Relaxed structures: Ba2CoSi2O7

In Ba2CoSi2O7, one O atom in 28 (site 2 of 4) was replaced by N or F. All runs used one cell of 48 atoms, in which the atoms and the lattice relaxed.

Ba2CoSi2O7 (C2/c), spin-polarized, relaxed in HSE06:
{"group": "C2/c", "cell": {"a": 8.468, "b": 10.757, "c": 8.487, "beta": 111.23}, "sites": [["Ba", "8f", 0.2269, 0.0406, 0.9746], ["Co", "4e", 0, 0.2574, 0.25], ["O", "4e", 0, 0.3333, 0.75], ["O", "8f", 0.0268, 0.3518, 0.4565], ["O", "8f", 0.1089, 0.1328, 0.6325], ["O", "8f", 0.2009, 0.1569, 0.2657], ["Si", "8f", 0.1129, 0.2818, 0.6376]]}

Ba2CoSi2O7 (C2/c), spin-polarized, relaxed in PBEsol:
{"group": "C2/c", "cell": {"a": 8.425, "b": 10.673, "c": 8.426, "beta": 112.11}, "sites": [["Ba", "8f", 0.2268, 0.0401, 0.974], ["Co", "4e", 0, 0.2569, 0.25], ["O", "4e", 0, 0.3352, 0.75], ["O", "8f", 0.0251, 0.3531, 0.4535], ["O", "8f", 0.1085, 0.13, 0.6336], ["O", "8f", 0.1973, 0.1561, 0.2609], ["Si", "8f", 0.1136, 0.2809, 0.6377]]}

Ba2CoSi2O7 (C2/c), spin-polarized, relaxed in r2SCAN:
{"group": "C2/c", "cell": {"a": 8.465, "b": 10.742, "c": 8.471, "beta": 111.65}, "sites": [["Ba", "8f", 0.2266, 0.0414, 0.9736], ["Co", "4e", 0, 0.2574, 0.25], ["O", "4e", 0, 0.3328, 0.75], ["O", "8f", 0.0267, 0.3522, 0.4559], ["O", "8f", 0.1095, 0.1322, 0.6325], ["O", "8f", 0.1995, 0.1572, 0.2628], ["Si", "8f", 0.1135, 0.2815, 0.6379]]}

Ba2CoSi2O7 (C2/c), spin-polarized, relaxed in HISS:
{"group": "C2/c", "cell": {"a": 8.436, "b": 10.719, "c": 8.46, "beta": 111.21}, "sites": [["Ba", "8f", 0.2264, 0.0411, 0.9744], ["Co", "4e", 0, 0.2578, 0.25], ["O", "4e", 0, 0.3328, 0.75], ["O", "8f", 0.0275, 0.3518, 0.457], ["O", "8f", 0.1092, 0.1336, 0.6324], ["O", "8f", 0.2009, 0.1571, 0.2656], ["Si", "8f", 0.1131, 0.2823, 0.6378]]}

N substituting for O (site 2 of 4) in Ba2CoSi2O7 (C2/c), 1 in 28, spin-polarized, relaxed in HSE06:
48
Lattice="-8.4365 0.0044 -0.0129 1.1504 -5.3898 7.927 1.1448 5.3838 7.9238" pbc="T T T"
O -2.012 -1.421 2.893
N -5.374 -1.633 3.522
Ba 0.474 -0.432 3.764
Ba -3.536 0.426 4.147
O -6.108 1.62 4.291
Si -5.216 -2.386 5.046
O -1.006 1.442 5.032
Si -1.002 3.044 5.068
O -3.945 -1.706 5.819
O 0.283 3.721 5.809
Co -2.302 -2.789 5.939
O -6.515 -1.817 5.945
Co -6.525 2.614 5.929
O -2.285 3.588 5.996
O -0.659 -1.697 6.066
O -4.868 3.69 6.06
Si 0.614 -2.359 6.841
O -3.586 1.405 6.839
Si -3.609 3.005 6.826
O 0.62 -3.963 6.886
O -2.702 -3.799 7.579
O -6.94 1.589 7.557
Ba -5.304 -4.944 7.719
Ba -1.077 0.426 7.701
Ba -5.061 -0.45 8.101
Ba -0.83 4.957 8.128
O 0.779 -1.601 8.273
O -3.476 3.723 8.289
O -6.789 3.952 8.933
Si -2.539 -3.035 9.008
O -2.55 -1.432 8.965
Si -6.752 2.352 8.983
O -5.438 1.71 9.715
O -1.269 -3.697 9.786
O -3.852 -3.577 9.884
Co 0.368 -2.598 9.92
O 0.386 1.787 9.899
O -6.426 -3.684 10.028
O -2.227 1.736 10.023
Co -3.831 2.876 9.961
Si -5.143 -3.023 10.785
O -5.126 -1.419 10.824
Si -0.915 2.363 10.784
O -0.056 -1.596 11.565
Ba -2.623 -0.434 11.688
Ba -6.594 0.448 12.078
O -0.758 1.597 12.21
O -4.092 1.386 13.004

N substituting for O (site 2 of 4) in Ba2CoSi2O7 (C2/c), 1 in 28, spin-polarized, relaxed in PBEsol:
48
Lattice="-8.3881 0.0033 0.0332 1.0999 -5.3442 7.8299 1.0957 5.3447 7.8308" pbc="T T T"
O -2.01 -1.382 2.861
N -5.384 -1.577 3.521
Ba 0.464 -0.438 3.713
Ba -3.547 0.408 4.119
O -6.101 1.605 4.301
Si -5.207 -2.368 5.015
O -1.027 1.403 4.983
Si -1.019 3.011 5.005
O -3.922 -1.703 5.82
O 0.262 3.702 5.77
Co -2.313 -2.758 5.89
Co -6.532 2.598 5.898
O -2.32 3.584 5.905
O -6.491 -1.782 5.956
O -0.699 -1.682 5.975
O -4.907 3.663 5.986
O 0.583 -3.962 6.807
Si 0.573 -2.351 6.774
O -3.598 1.371 6.775
Si -3.634 2.979 6.759
O -2.714 -3.773 7.487
O -6.965 1.572 7.478
Ba -1.122 0.431 7.625
Ba -5.312 -4.912 7.66
Ba -5.075 -0.444 8.043
Ba -0.88 4.911 8.05
O 0.716 -1.573 8.212
O -3.481 3.733 8.21
Si -2.564 -2.996 8.925
O -2.59 -1.386 8.89
Si -6.759 2.34 8.916
O -6.805 3.948 8.876
O -5.448 1.668 9.642
O -1.297 -3.673 9.719
O -3.882 -3.566 9.793
Co 0.313 -2.585 9.809
O 0.335 1.754 9.795
O -6.458 -3.659 9.914
O -2.274 1.7 9.896
Co -3.875 2.861 9.868
Si -5.178 -2.983 10.688
O -5.149 -1.372 10.718
Si -0.976 2.355 10.669
O -0.107 -1.562 11.399
Ba -2.673 -0.415 11.563
Ba -6.611 0.459 11.975
O -0.815 1.587 12.111
O -4.143 1.354 12.891

N substituting for O (site 2 of 4) in Ba2CoSi2O7 (C2/c), 1 in 28, spin-polarized, relaxed in r2SCAN:
48
Lattice="-8.4309 0.0023 0.012 1.125 -5.3795 7.8934 1.122 5.3797 7.8939" pbc="T T T"
O -2.027 -1.415 2.886
N -5.377 -1.623 3.531
Ba 0.459 -0.439 3.742
Ba -3.541 0.438 4.153
O -6.121 1.614 4.299
Si -5.222 -2.384 5.049
O -1.015 1.438 5.015
Si -1.013 3.041 5.051
O -3.952 -1.711 5.836
O 0.264 3.717 5.81
Co -2.316 -2.784 5.928
O -6.526 -1.817 5.948
Co -6.545 2.609 5.927
O -0.68 -1.694 6.025
O -2.309 3.582 5.967
O -4.894 3.683 6.028
Si 0.589 -2.356 6.812
O -3.61 1.401 6.824
Si -3.635 3.002 6.801
O 0.592 -3.96 6.857
O -6.967 1.587 7.546
O -2.72 -3.793 7.558
Ba -5.325 -4.93 7.703
Ba -1.103 0.439 7.677
Ba -5.083 -0.459 8.096
Ba -0.857 4.941 8.108
O 0.751 -1.593 8.245
O -3.499 3.732 8.261
O -2.569 -1.422 8.945
O -6.804 3.952 8.929
Si -2.558 -3.026 8.989
Si -6.77 2.35 8.973
O -5.457 1.702 9.705
O -1.291 -3.688 9.775
O -3.874 -3.568 9.864
Co 0.341 -2.591 9.882
O 0.361 1.79 9.869
Co -3.855 2.885 9.932
O -6.451 -3.677 9.986
O -2.254 1.731 9.98
Si -0.948 2.364 10.75
Si -5.175 -3.016 10.758
O -5.161 -1.41 10.797
O -0.084 -1.584 11.513
Ba -2.656 -0.437 11.645
Ba -6.621 0.462 12.057
O -0.791 1.599 12.179
O -4.121 1.383 12.973

N substituting for O (site 2 of 4) in Ba2CoSi2O7 (C2/c), 1 in 28, spin-polarized, relaxed in HISS:
48
Lattice="-8.4265 -0.0015 0.0004 1.1328 -5.3691 7.8949 1.1347 5.3697 7.895" pbc="T T T"
O -2.033 -1.433 2.895
N -5.384 -1.629 3.525
Ba 0.442 -0.422 3.748
Ba -3.526 0.449 4.143
O -6.117 1.609 4.289
O -1.027 1.445 4.996
Si -1.015 3.04 5.037
Si -5.228 -2.384 5.053
O -3.955 -1.695 5.778
O 0.257 3.693 5.798
Co -2.31 -2.777 5.922
O -6.525 -1.827 5.934
Co -6.532 2.599 5.927
O -2.314 3.575 5.926
O -0.67 -1.688 6.046
O -4.884 3.676 6.044
Si 0.596 -2.345 6.814
O -3.591 1.418 6.815
Si -3.614 3.012 6.791
O 0.597 -3.939 6.864
O -2.724 -3.775 7.56
O -6.935 1.59 7.562
Ba -5.314 -4.94 7.71
Ba -1.086 0.437 7.688
Ba -5.066 -0.436 8.093
Ba -0.849 4.932 8.099
O 0.764 -1.59 8.236
O -3.451 3.736 8.231
O -2.565 -1.432 8.939
O -6.791 3.933 8.933
Si -2.554 -3.027 8.984
Si -6.748 2.339 8.986
O -1.283 -3.68 9.748
O -5.453 1.703 9.722
O -3.852 -3.561 9.872
Co 0.358 -2.591 9.872
O 0.389 1.792 9.888
Co -3.795 2.846 9.902
O -6.425 -3.674 9.995
O -2.197 1.704 9.972
Si -5.152 -3.022 10.755
O -5.138 -1.426 10.791
Si -0.921 2.343 10.751
O -0.055 -1.585 11.507
Ba -2.641 -0.433 11.642
Ba -6.605 0.44 12.046
O -0.78 1.592 12.177
O -4.115 1.388 12.964

F substituting for O (site 2 of 4) in Ba2CoSi2O7 (C2/c), 1 in 28, spin-polarized, relaxed in HSE06:
48
Lattice="-8.528 -0.0378 0.0253 1.1007 -5.3159 7.9521 1.1488 5.4032 8.0057" pbc="T T T"
O -2.109 -1.389 2.968
F -5.54 -1.571 3.836
Ba 0.35 -0.385 3.778
Ba -3.518 0.498 4.218
O -6.211 1.567 4.386
O -1.045 1.437 4.963
Si -1.049 3.043 5.021
Si -5.318 -2.366 5.264
O -2.472 3.55 5.718
O -4.013 -1.667 5.869
O 0.167 3.665 5.913
Co -2.334 -2.746 6.007
O -6.627 -1.766 6.047
Co -6.651 2.584 6.035
O -0.695 -1.643 6.127
O -5.01 3.668 6.188
O -3.609 1.385 6.749
Si -3.645 2.994 6.782
O 0.621 -3.89 6.941
Si 0.582 -2.29 6.907
O -2.807 -3.717 7.664
O -7.021 1.642 7.735
Ba -5.358 -4.995 7.838
Ba -1.129 0.506 7.846
O -3.261 3.723 8.177
Ba -0.865 4.962 8.225
O 0.753 -1.516 8.323
Ba -5.128 -0.321 8.252
Si -2.613 -2.97 9.1
O -2.649 -1.367 9.05
O -6.892 3.988 9.14
Si -6.881 2.382 9.181
Co -3.972 2.511 9.597
O -1.306 -3.613 9.833
Co 0.373 -2.559 9.939
O -3.886 -3.537 10.04
O -5.665 1.701 10.022
O 0.335 1.883 10.027
O -6.483 -3.664 10.093
O -2.197 1.702 10.112
Si -5.229 -2.997 10.896
O -5.213 -1.394 10.937
Si -0.983 2.407 10.909
O 0.021 -1.499 11.543
Ba -2.735 -0.336 11.716
Ba -6.743 0.448 12.214
O -0.815 1.671 12.359
O -4.205 1.469 13.108

F substituting for O (site 2 of 4) in Ba2CoSi2O7 (C2/c), 1 in 28, spin-polarized, relaxed in PBEsol:
48
Lattice="-8.4868 -0.0232 0.109 1.0263 -5.2793 7.8081 1.0554 5.3604 7.8588" pbc="T T T"
O -2.124 -1.356 2.902
Ba 0.31 -0.356 3.713
F -5.547 -1.509 3.774
Ba -3.55 0.484 4.178
O -6.2 1.55 4.382
O -1.11 1.406 4.968
Si -1.079 3.019 5.006
Si -5.333 -2.337 5.205
O -4.037 -1.626 5.843
O -2.434 3.59 5.817
O 0.174 3.664 5.842
Co -2.377 -2.724 5.917
O -6.656 -1.729 5.984
O -0.754 -1.628 5.97
Co -6.644 2.582 5.987
O -5.014 3.672 6.047
O -3.641 1.369 6.698
O 0.568 -3.904 6.783
Si 0.515 -2.295 6.766
Si -3.703 2.982 6.754
O -2.9 -3.709 7.525
O -7.066 1.621 7.639
Ba -5.435 -4.935 7.738
Ba -1.181 0.464 7.688
Ba -5.187 -0.319 8.149
Ba -0.976 4.94 8.067
O 0.69 -1.513 8.192
O -3.45 3.722 8.194
O -2.726 -1.332 8.928
Si -2.696 -2.943 8.96
Si -6.942 2.391 9.078
O -6.977 4.003 9.054
Co -4.027 2.443 9.527
O -1.394 -3.606 9.711
Co 0.252 -2.542 9.784
O 0.236 1.836 9.842
O -3.981 -3.524 9.888
O -5.708 1.725 9.936
O -2.307 1.674 9.903
O -6.582 -3.625 9.951
Si -1.085 2.392 10.719
Si -5.315 -2.952 10.752
O -5.286 -1.34 10.781
O -0.168 -1.498 11.368
Ba -2.808 -0.357 11.573
Ba -6.824 0.44 12.081
O -0.923 1.629 12.163
O -4.321 1.447 12.89

F substituting for O (site 2 of 4) in Ba2CoSi2O7 (C2/c), 1 in 28, spin-polarized, relaxed in r2SCAN:
48
Lattice="-8.5347 -0.0454 0.0577 1.0664 -5.2972 7.8782 1.1239 5.4082 7.9458" pbc="T T T"
O -2.131 -1.378 2.945
Ba 0.339 -0.386 3.74
F -5.535 -1.543 3.8
Ba -3.538 0.501 4.2
O -6.216 1.555 4.38
O -1.059 1.437 4.96
Si -1.054 3.043 5.013
Si -5.342 -2.355 5.228
O -2.443 3.571 5.768
O -4.047 -1.657 5.865
O 0.183 3.666 5.879
Co -2.364 -2.731 5.956
O -6.671 -1.763 5.991
Co -6.648 2.587 6.011
O -0.727 -1.64 6.053
O -5.007 3.671 6.125
O -3.625 1.388 6.723
Si 0.553 -2.284 6.835
Si -3.664 2.997 6.776
O 0.596 -3.885 6.867
O -2.844 -3.712 7.595
O -7.046 1.64 7.691
Ba -5.402 -4.974 7.784
Ba -1.151 0.522 7.768
Ba -5.165 -0.332 8.204
O -3.329 3.716 8.191
Ba -0.91 4.952 8.157
O 0.733 -1.508 8.251
Si -2.651 -2.955 9.028
O -2.678 -1.352 8.977
Si -6.926 2.393 9.134
O -6.945 4 9.092
Co -4.05 2.468 9.578
O -1.349 -3.599 9.774
Co 0.324 -2.545 9.861
O 0.287 1.899 9.934
O -6.536 -3.644 10.016
O -3.937 -3.515 9.957
O -5.726 1.717 10.008
O -2.245 1.728 10.009
Si -5.279 -2.979 10.821
Si -1.031 2.424 10.818
O -5.267 -1.376 10.868
O -0.058 -1.486 11.455
Ba -2.775 -0.332 11.631
Ba -6.795 0.464 12.164
O -0.866 1.678 12.267
O -4.25 1.484 13.01

F substituting for O (site 2 of 4) in Ba2CoSi2O7 (C2/c), 1 in 28, spin-polarized, relaxed in HISS:
48
Lattice="-8.5003 -0.0364 0.0265 1.0968 -5.2992 7.9219 1.1431 5.382 7.9727" pbc="T T T"
O -2.111 -1.397 2.955
F -5.525 -1.559 3.821
Ba 0.344 -0.395 3.76
Ba -3.507 0.497 4.202
O -6.193 1.558 4.363
O -1.042 1.437 4.952
Si -1.044 3.034 5.007
Si -5.3 -2.352 5.241
O -2.454 3.536 5.709
O -4.001 -1.661 5.841
O 0.171 3.648 5.888
Co -2.326 -2.739 5.981
O -6.603 -1.765 6.024
Co -6.627 2.57 6.01
O -0.689 -1.641 6.1
O -4.989 3.654 6.15
O -3.602 1.396 6.74
Si -3.634 2.997 6.757
O 0.618 -3.87 6.912
Si 0.582 -2.278 6.877
O -2.795 -3.703 7.635
O -6.991 1.636 7.707
Ba -5.346 -4.972 7.807
Ba -1.126 0.508 7.809
O -3.272 3.727 8.143
Ba -5.11 -0.326 8.227
Ba -0.865 4.935 8.19
O 0.749 -1.513 8.287
O -2.64 -1.373 9.015
Si -2.607 -2.967 9.065
Si -6.861 2.365 9.15
O -6.869 3.963 9.107
Co -3.956 2.517 9.579
O -1.306 -3.602 9.796
Co 0.369 -2.55 9.9
O -3.877 -3.523 9.997
O -5.654 1.692 9.986
O 0.328 1.877 9.982
O -6.465 -3.653 10.055
O -2.19 1.684 10.069
Si -5.214 -2.996 10.851
O -5.201 -1.402 10.894
Si -0.985 2.386 10.862
O 0.019 -1.502 11.505
Ba -2.729 -0.348 11.673
Ba -6.718 0.45 12.171
O -0.817 1.66 12.305
O -4.19 1.471 13.052
